Relaxed structures: UIrGe2

In UIrGe2, every Ge atom was replaced by Si, Sn or Pb. Each began in the structure of UIrGe2, and the atoms and the lattice relaxed within its symmetry.

UIrGe2 (Immm), spin-polarized, relaxed in PBEsol (VASP):
{"group": "Immm", "cell": {"a": 4.283, "b": 8.668, "c": 15.829}, "sites": [["Ge", "4i", 0, 0, 0.4247], ["Ge", "4j", 0, 0.5, 0.4248], ["Ge", "8l", 0, 0.1524, 0.1986], ["Ir", "8l", 0, 0.25, 0.3536], ["U", "4g", 0, 0.2656, 0], ["U", "4j", 0, 0.5, 0.2043]]}

UIrGe2 (Immm), spin-polarized, relaxed in LDA (our DFT code):
{"group": "Immm", "cell": {"a": 4.243, "b": 8.592, "c": 15.779}, "sites": [["Ge", "4i", 0, 0, 0.0747], ["Ge", "4j", 0, 0.5, 0.0748], ["Ge", "8l", 0, 0.3482, 0.3012], ["Ir", "8l", 0, 0.2503, 0.1466], ["U", "4h", 0, 0.2353, 0.5], ["U", "4i", 0, 0, 0.2958]]}

UIrGe2 (Immm), spin-polarized, relaxed in r2SCAN (our DFT code) (doubtful):
{"group": "Immm", "cell": {"a": 4.339, "b": 8.792, "c": 16.151}, "sites": [["Ge", "4i", 0, 0, 0.4243], ["Ge", "4j", 0, 0.5, 0.4246], ["Ge", "8l", 0, 0.1553, 0.1998], ["Ir", "8l", 0, 0.2521, 0.3542], ["U", "4g", 0, 0.2584, 0], ["U", "4j", 0, 0.5, 0.2055]]}

UIrSi2 (Immm), spin-polarized, relaxed in LDA (our DFT code):
{"group": "Immm", "cell": {"a": 4.161, "b": 8.312, "c": 15.532}, "sites": [["Ir", "8l", 0, 0.2498, 0.3523], ["Si", "4i", 0, 0, 0.427], ["Si", "4j", 0, 0.5, 0.4261], ["Si", "8l", 0, 0.1488, 0.1971], ["U", "4g", 0, 0.2603, 0], ["U", "4j", 0, 0.5, 0.2041]]}

UIrSi2 (Immm), spin-polarized, relaxed in r2SCAN (our DFT code) (doubtful):
{"group": "Immm", "cell": {"a": 4.245, "b": 8.51, "c": 15.857}, "sites": [["Ir", "8l", 0, 0.2528, 0.3538], ["Si", "4i", 0, 0, 0.4261], ["Si", "4j", 0, 0.5, 0.426], ["Si", "8l", 0, 0.1542, 0.2], ["U", "4g", 0, 0.2554, 0], ["U", "4j", 0, 0.5, 0.2055]]}

UIrSn2 (Immm), spin-polarized, unstable to distortion according to a learned potential, relaxed in LDA (our DFT code):
{"group": "Immm", "cell": {"a": 4.456, "b": 9.384, "c": 16.692}, "sites": [["Ir", "8l", 0, 0.2471, 0.3564], ["Sn", "4i", 0, 0, 0.4209], ["Sn", "4j", 0, 0.5, 0.4191], ["Sn", "8l", 0, 0.1588, 0.2002], ["U", "4g", 0, 0.2727, 0], ["U", "4j", 0, 0.5, 0.2052]]}

UIrSn2 (Immm), spin-polarized, unstable to distortion according to a learned potential, relaxed in r2SCAN (our DFT code):
{"group": "Immm", "cell": {"a": 4.595, "b": 9.55, "c": 17.105}, "sites": [["Ir", "8l", 0, 0.2492, 0.3552], ["Sn", "4i", 0, 0, 0.42], ["Sn", "4j", 0, 0.5, 0.4183], ["Sn", "8l", 0, 0.161, 0.1997], ["U", "4g", 0, 0.2653, 0], ["U", "4j", 0, 0.5, 0.2067]]}

UIrPb2 (Immm), spin-polarized, unstable to distortion according to a learned potential, relaxed in r2SCAN (our DFT code) (doubtful):
{"group": "Immm", "cell": {"a": 3.669, "b": 10.758, "c": 20.793}, "sites": [["Ir", "8l", 0, 0.2505, 0.0963], ["Pb", "4i", 0, 0, 0.0747], ["Pb", "4j", 0, 0.5, 0.0716], ["Pb", "8l", 0, 0.3259, 0.3041], ["U", "4h", 0, 0.2475, 0.5], ["U", "4i", 0, 0, 0.3005]]}
